Crystal record: Al7N2P3As2 (R3m)

Al7N2P3As2 was derived from B7N2P3As2 (R3m; itself made from BN by substitution) by replacing B by Al.

Method
VASP relaxed the cell in r2SCAN, with PBE PAW potentials (N, Al, P, As), a 520 eV cutoff, Gaussian smearing of 0.02 eV. That geometry also served for the hybrid HSE06 (VASP). A copy was also relaxed with PBEsol (VASP) and the machine-learned potential PET-OMAD-S.

Computing times, on virtual CPUs of a shared Intel Xeon server
Method | k-points | One run
r2SCAN (VASP) | 8×8×8 | 5.9 min on 4 CPUs
PBEsol (VASP) | 8×8×8 | 3.8 min on 2 CPUs
HSE06 (VASP) | 5×5×5 | 22 min on 16 CPUs
PET-OMAD-S | n/a | under 1 s on 1 CPU
One run is the wall time to compute the 14-atom cell from scratch, at fixed geometry with those k-points, plus any analysis of its bands, orbitals and charges, which differs between methods.

A machine-learned potential finds that this structure, once disturbed, distorts and gains at least 56 meV per atom. The formation energy's elemental references include orthorhombic P.

Structure
The crystal is trigonal (R3m). Its primitive cell in extended XYZ format, in Å:
14
Lattice="3.6959 0 0 -1.8479 -3.2007 0 0 2.1338 -21.321" pbc="T T T"
Al 1.848 -1.067 -21.057
Al 1.848 -1.067 -3.152
Al 0 -2.134 -6.555
Al 0 0 -8.941
Al 1.848 -1.067 -12.198
Al 1.848 1.067 -15.416
Al 0 0 -17.802
N 0 0 -7.054
N 0 0 -15.916
P 1.848 -1.067 -9.845
P 1.848 1.067 -13.073
P 1.848 -1.067 -18.707
As 1.848 -1.067 -0.726
As 0 -2.134 -4.136

Stability
At 0 K, PET-OMAD-S finds no imaginary vibration in a supercell of 56 atoms.

Properties
Method | Band gap (eV) | Formation energy (eV/atom) | Volume per atom (Å³) | Bulk modulus (GPa)
r2SCAN | 0.00 | −0.647 | 18.02 | n/a
HSE06 | 0.33 | n/a | n/a | n/a
PBEsol | 0.00 | −0.496 | 18.02 | n/a
PET-OMAD-S | n/a | −0.496 | 17.98 | 91

It has no band gap in r2SCAN.